Relaxed structures: CdZnNbVO7

In CdZnNbVO7, one Cd atom in 4 was replaced by Al or Bi. All runs used one cell of 44 atoms, in which the atoms and the lattice relaxed.

Al substituting for Cd in CdZnNbVO7 (P1), 1 in 4, spin-polarized, relaxed in PBE:
44
Lattice="6.3066 -5.3692 0.0517 -6.103 -1.6583 -5.5043 2.4394 9.0148 -5.4958" pbc="T T T"
O -1.606 5.369 -10.531
Zn -0.11 4.288 -9.666
Nb -2.689 6.516 -9.519
O 4.458 2.666 -8.993
O -0.781 2.656 -8.927
O 1.021 5.654 -8.809
O 2.022 0.506 -8.47
O -3.813 3.365 -7.85
O -1.787 5.63 -7.803
O -0.484 0.322 -7.585
Cd -4.491 1.383 -7.275
O 1.698 2.932 -7.269
V 3.283 -0.737 -6.93
Al 1.034 1.248 -6.929
Cd 0.033 6.519 -6.948
V 2.656 4.211 -6.632
V -1.59 -0.656 -6.526
O 2.157 0.253 -5.87
O -2.789 0.358 -5.869
O -1.924 3.802 -5.741
O 1.679 5.253 -5.692
O 3.862 3.475 -5.637
O 2.415 8.915 -5.515
O 0.154 1.708 -5.324
O -0.639 -1.38 -5.249
O 1.164 -3.659 -5.079
O 5.803 1.518 -4.786
Nb -1.022 2.875 -4.41
Zn 2.671 -4.648 -4.003
Nb 0.183 -2.574 -3.967
Nb 4.622 2.717 -3.981
Zn 1.593 0.613 -3.945
Zn 7.233 0.415 -3.763
O 3.855 -3.255 -3.374
O 6.229 -1.248 -3.409
O 2.976 2.031 -3.352
O 1.24 -1.229 -3.184
O 0.209 1.446 -2.459
O 1.055 -3.806 -2.319
O -1.793 -0.463 -2.072
O 3.814 -0.241 -1.846
Cd 2.736 -2.196 -1.673
V 5.398 -4.646 -1.248
O 4.376 -3.478 -0.482

Bi substituting for Cd in CdZnNbVO7 (P1), 1 in 4, spin-polarized, relaxed in PBE:
44
Lattice="6.393 -5.2843 -0.039 -6.2049 -1.7507 -5.6044 2.6393 8.9749 -5.6124" pbc="T T T"
O -1.471 5.16 -10.677
Zn 0.079 4.149 -9.759
Nb -2.525 6.342 -9.728
O 4.835 2.526 -9.204
O 2.134 0.366 -9.087
O 1.177 5.641 -9.082
O -0.496 2.417 -9.018
O -0.817 -0.069 -8.039
O -1.745 5.421 -7.92
O 2.12 3.195 -7.693
O -3.364 3.166 -7.625
Bi 0.958 1.352 -7.366
Cd -4.461 1.32 -7.331
Cd 0.04 6.617 -7.304
V -1.802 -0.981 -6.885
V 3.749 -0.874 -6.821
V 2.795 4.508 -6.828
O -2.842 0.109 -6.056
O 2.555 0.123 -6.022
O 1.583 5.434 -5.994
O -0.739 -1.766 -5.74
O -6.021 -1.744 -5.613
O -1.522 3.721 -5.606
O 3.928 3.838 -5.64
O 5.675 1.598 -5.158
O 1.285 -3.733 -5.147
O 0.296 1.59 -5.027
Zn 2.837 -4.726 -4.248
Nb 0.159 -2.598 -4.199
Zn 7.218 0.58 -4.222
Nb 4.617 2.777 -4.196
Zn 1.876 0.55 -4.113
Nb -0.79 2.76 -4.092
O 1.015 -1.084 -3.604
O 2.951 2.104 -3.578
O 3.945 -3.251 -3.517
O 6.579 -1.082 -3.419
O 1.043 -3.461 -2.357
O 0.042 1.747 -2.296
O 3.498 -0.369 -2.125
O -1.713 -0.404 -2.001
Cd 2.817 -2.368 -1.668
V 5.506 -4.51 -1.206
O 4.382 -3.495 -0.372
